Relaxed structures: IrCo8Ni3

The amount of Mn in IrCo8Ni3 was varied, by putting it in place of one Ni atom (site 3 of 3) in cells of 36 and 24 atoms. In each cell the atoms and the lattice relaxed.

IrCo8Ni3 (P3m1), spin-polarized, relaxed in PBEsol:
{"group": "P3m1", "cell": {"a": 2.512, "c": 23.891}, "sites": [["Co", "1a", 0, 0, 0.2104], ["Co", "1a", 0, 0, 0.3743], ["Co", "1a", 0, 0, 0.7035], ["Co", "1c", "2/3", "1/3", 0.1293], ["Co", "1c", "2/3", "1/3", 0.2933], ["Co", "1c", "2/3", "1/3", 0.622], ["Co", "1c", "2/3", "1/3", 0.7854], ["Co", "1c", "2/3", "1/3", 0.9642], ["Ir", "1a", 0, 0, 0.8748], ["Ni", "1a", 0, 0, 0.0465], ["Ni", "1a", 0, 0, 0.54], ["Ni", "1c", "2/3", "1/3", 0.4563]]}

Mn substituting for Ni (site 3 of 3) in IrCo8Ni3 (P3m1), 11.1% Mn, spin-polarized, relaxed in r2SCAN:
{"group": "P31m", "cell": {"a": 4.385, "c": 24.243}, "sites": [["Co", "1a", 0, 0, 0.2092], ["Co", "1a", 0, 0, 0.3742], ["Co", "1a", 0, 0, 0.7011], ["Co", "2b", "1/3", "2/3", 0.2091], ["Co", "2b", "1/3", "2/3", 0.3729], ["Co", "2b", "1/3", "2/3", 0.7069], ["Co", "3c", 0, 0.6558, 0.6227], ["Co", "3c", 0, 0.665, 0.9646], ["Co", "3c", 0, 0.6668, 0.1294], ["Co", "3c", 0, 0.6673, 0.2935], ["Co", "3c", 0, 0.671, 0.7855], ["Ir", "1a", 0, 0, 0.8779], ["Ir", "2b", "1/3", "2/3", 0.8748], ["Mn", "1a", 0, 0, 0.5388], ["Ni", "1a", 0, 0, 0.0465], ["Ni", "2b", "1/3", "2/3", 0.0466], ["Ni", "2b", "1/3", "2/3", 0.5392], ["Ni", "3c", 0, 0.6588, 0.4555]]}

Mn substituting for Ni (site 3 of 3) in IrCo8Ni3 (P3m1), 11.1% Mn, spin-polarized, relaxed in PBEsol:
{"group": "P31m", "cell": {"a": 4.353, "c": 23.958}, "sites": [["Co", "1a", 0, 0, 0.2101], ["Co", "1a", 0, 0, 0.3742], ["Co", "1a", 0, 0, 0.7032], ["Co", "2b", "1/3", "2/3", 0.21], ["Co", "2b", "1/3", "2/3", 0.3732], ["Co", "2b", "1/3", "2/3", 0.7051], ["Co", "3c", 0, 0.6613, 0.6229], ["Co", "3c", 0, 0.6666, 0.1291], ["Co", "3c", 0, 0.6668, 0.7857], ["Co", "3c", 0, 0.6671, 0.2927], ["Co", "3c", 0, 0.6672, 0.9646], ["Ir", "1a", 0, 0, 0.8743], ["Ir", "2b", "1/3", "2/3", 0.8757], ["Mn", "1a", 0, 0, 0.5388], ["Ni", "1a", 0, 0, 0.0466], ["Ni", "2b", "1/3", "2/3", 0.0466], ["Ni", "2b", "1/3", "2/3", 0.5398], ["Ni", "3c", 0, 0.6611, 0.4557]]}

Mn substituting for Ni (site 3 of 3) in IrCo8Ni3 (P3m1), 16.7% Mn, spin-polarized, relaxed in r2SCAN:
24
Lattice="2.5402 0 0 -1.2701 2.1998 0 0 0 48.406" pbc="T T T"
Ni 0 0 1.071
Co 1.27 0.733 3.075
Co 0 0 5.005
Co 1.27 0.733 7.048
Co 0 0 8.973
Ni 1.27 0.733 10.977
Mn 0 0 13.039
Co 1.27 0.733 15.156
Co 0 0 17.101
Co 1.27 0.733 19.081
Ir 0 0 21.245
Co 1.27 0.733 23.393
Ni 0 0 25.378
Co 1.27 0.733 27.38
Co 0 0 29.311
Co 1.27 0.733 31.352
Co 0 0 33.284
Ni 1.27 0.733 35.266
Ni 0 0 37.271
Co 1.27 0.733 39.245
Co 0 0 41.203
Co 1.27 0.733 43.176
Ir 0 0 45.348
Co 1.27 0.733 47.494

Mn substituting for Ni (site 3 of 3) in IrCo8Ni3 (P3m1), 16.7% Mn, spin-polarized, relaxed in PBEsol:
24
Lattice="2.5106 0 0 -1.2553 2.1742 0 0 0 47.7193" pbc="T T T"
Ni 0 0 1.131
Co 1.255 0.725 3.108
Co 0 0 5.045
Co 1.255 0.725 7.028
Co 0 0 8.958
Ni 1.255 0.725 10.951
Mn 0 0 12.909
Co 1.255 0.725 14.786
Co 0 0 16.76
Co 1.255 0.725 18.695
Ir 0 0 20.842
Co 1.255 0.725 22.98
Ni 0 0 24.947
Co 1.255 0.725 26.925
Co 0 0 28.863
Co 1.255 0.725 30.845
Co 0 0 32.783
Ni 1.255 0.725 34.743
Ni 0 0 36.744
Co 1.255 0.725 38.704
Co 0 0 40.651
Co 1.255 0.725 42.609
Ir 0 0 44.745
Co 1.255 0.725 46.882
